Relaxed structures: Li2S

In Li2S, every S atom was replaced by O or Te. Each began in the structure of Li2S, and the atoms and the lattice relaxed within its symmetry.

Li2S (Fm-3m), relaxed in PBEsol (VASP):
{"group": "Fm-3m", "cell": {"a": 5.655}, "sites": [["Li", "8c", 0.25, 0.25, 0.25], ["S", "4a", 0, 0, 0]]}

Li2O (Fm-3m), relaxed in PBEsol (VASP):
{"group": "Fm-3m", "cell": {"a": 4.585}, "sites": [["Li", "8c", 0.25, 0.25, 0.25], ["O", "4a", 0, 0, 0]]}

Li2O (Fm-3m), relaxed in PBE (ABINIT):
{"group": "Fm-3m", "cell": {"a": 4.637}, "sites": [["Li", "8c", 0.25, 0.25, 0.25], ["O", "4a", 0, 0, 0]]}
